Relaxed structures: GdY3Sc4O12

In GdY3Sc4O12, every Sc atom was replaced by Al, Ti, Ga or Lu. Each began in the structure of GdY3Sc4O12, and the atoms and the lattice relaxed within its symmetry.

GdY3Al4O12 (Pm), spin-polarized, relaxed in r2SCAN:
{"group": "Pm", "cell": {"a": 5.197, "b": 7.396, "c": 5.322, "beta": 90.1}, "sites": [["Al", "2c", 0.0003, 0.2491, 0.9994], ["Al", "2c", 0.4997, 0.249, 0.5002], ["Gd", "1b", 0.0109, 0.5, 0.5464], ["O", "1a", 0.0829, 0, 0.0203], ["O", "1a", 0.4162, 0, 0.5225], ["O", "1b", 0.5765, 0.5, 0.4788], ["O", "1b", 0.9169, 0.5, 0.9835], ["O", "2c", 0.21, 0.2906, 0.2899], ["O", "2c", 0.2936, 0.293, 0.7935], ["O", "2c", 0.7088, 0.2057, 0.2088], ["O", "2c", 0.7921, 0.2054, 0.708], ["Y", "1a", 0.5109, 0, 0.9497], ["Y", "1a", 0.9883, 0, 0.4481], ["Y", "1b", 0.4882, 0.5, 0.0508]]}

GdY3Ti4O12 (Pm), spin-polarized, not the ground state, relaxed in r2SCAN:
{"group": "Pm", "cell": {"a": 5.319, "b": 7.612, "c": 5.716, "beta": 90.03}, "sites": [["Gd", "1a", 0.977, 0, 0.5727], ["O", "1a", 0.1222, 0, 0.962], ["O", "1a", 0.3854, 0, 0.4574], ["O", "1b", 0.6234, 0.5, 0.544], ["O", "1b", 0.8781, 0.5, 0.0422], ["O", "2c", 0.191, 0.3076, 0.6924], ["O", "2c", 0.3077, 0.308, 0.1936], ["O", "2c", 0.6889, 0.1944, 0.8091], ["O", "2c", 0.807, 0.1957, 0.3042], ["Ti", "2c", 0.5002, 0.2514, 0.4998], ["Ti", "2c", 0.9997, 0.2507, 0.9996], ["Y", "1a", 0.5241, 0, 0.0745], ["Y", "1b", 0.0238, 0.5, 0.4241], ["Y", "1b", 0.4769, 0.5, 0.9258]]}

GdY3Ga4O12 (Pm), spin-polarized, relaxed in r2SCAN:
{"group": "Pm", "cell": {"a": 5.272, "b": 7.564, "c": 5.537, "beta": 90.06}, "sites": [["Ga", "2c", 0.0003, 0.2491, 0.9991], ["Ga", "2c", 0.4996, 0.2489, 0.5], ["Gd", "1b", 0.0168, 0.5, 0.563], ["O", "1a", 0.105, 0, 0.0339], ["O", "1a", 0.3941, 0, 0.5357], ["O", "1b", 0.5976, 0.5, 0.466], ["O", "1b", 0.8951, 0.5, 0.9704], ["O", "2c", 0.1981, 0.3011, 0.3], ["O", "2c", 0.3057, 0.3027, 0.8041], ["O", "2c", 0.6973, 0.1953, 0.1984], ["O", "2c", 0.8039, 0.1952, 0.6974], ["Y", "1a", 0.5171, 0, 0.9344], ["Y", "1a", 0.9824, 0, 0.4325], ["Y", "1b", 0.4821, 0.5, 0.0661]]}

GdY3Lu4O12 (Pm), spin-polarized, relaxed in r2SCAN:
{"group": "Pm", "cell": {"a": 5.59, "b": 8.255, "c": 5.867, "beta": 90.01}, "sites": [["Gd", "1a", 0.9807, 0, 0.5557], ["Lu", "2c", 0.0003, 0.2506, 0.9989], ["Lu", "2c", 0.5005, 0.2511, 0.5], ["O", "1a", 0.1465, 0, 0.9314], ["O", "1a", 0.3604, 0, 0.4259], ["O", "1b", 0.6469, 0.5, 0.5754], ["O", "1b", 0.8535, 0.5, 0.0748], ["O", "2c", 0.1856, 0.3272, 0.6887], ["O", "2c", 0.3116, 0.3289, 0.1912], ["O", "2c", 0.6846, 0.174, 0.8112], ["O", "2c", 0.8112, 0.174, 0.3067], ["Y", "1a", 0.5224, 0, 0.0576], ["Y", "1b", 0.0213, 0.5, 0.4415], ["Y", "1b", 0.4807, 0.5, 0.9443]]}

GdY3Al4O12 (Pm), held on the lattice of GdY3Sc4O12, spin-polarized, relaxed in PBEsol:
{"group": "Pm", "cell": {"a": 5.404, "b": 7.876, "c": 5.692, "beta": 90.01}, "sites": [["Al", "2c", 0.5006, 0.2515, 0.4991], ["Al", "2c", 0.9978, 0.2512, 0.0018], ["Gd", "1a", 0.9816, 0, 0.5651], ["O", "1a", 0.1011, 0, 0.9703], ["O", "1a", 0.4058, 0, 0.4654], ["O", "1b", 0.6017, 0.5, 0.5341], ["O", "1b", 0.8988, 0.5, 0.0336], ["O", "2c", 0.2124, 0.3043, 0.6991], ["O", "2c", 0.2871, 0.3047, 0.2005], ["O", "2c", 0.7107, 0.1976, 0.8017], ["O", "2c", 0.787, 0.199, 0.2976], ["Y", "1a", 0.5194, 0, 0.0663], ["Y", "1b", 0.0207, 0.5, 0.4329], ["Y", "1b", 0.4796, 0.5, 0.9325]]}

GdY3Al4O12 (Pm), held on the lattice of GdY3Sc4O12, spin-polarized, relaxed in r2SCAN:
{"group": "Pm", "cell": {"a": 5.435, "b": 7.919, "c": 5.722, "beta": 90.0}, "sites": [["Al", "2c", 0.4833, 0.2561, 0.4637], ["Al", "2c", 0.9819, 0.2475, 0.0359], ["Gd", "1a", 0.9772, 0, 0.5888], ["O", "1a", 0.1034, 0, 0.9849], ["O", "1a", 0.4084, 0, 0.4581], ["O", "1b", 0.6038, 0.5, 0.5196], ["O", "1b", 0.9021, 0.5, 0.04], ["O", "2c", 0.2308, 0.306, 0.673], ["O", "2c", 0.2892, 0.301, 0.1885], ["O", "2c", 0.7288, 0.1959, 0.8283], ["O", "2c", 0.7893, 0.2036, 0.311], ["Y", "1a", 0.511, 0, 0.055], ["Y", "1b", 0.0111, 0.5, 0.4446], ["Y", "1b", 0.4765, 0.5, 0.9083]]}
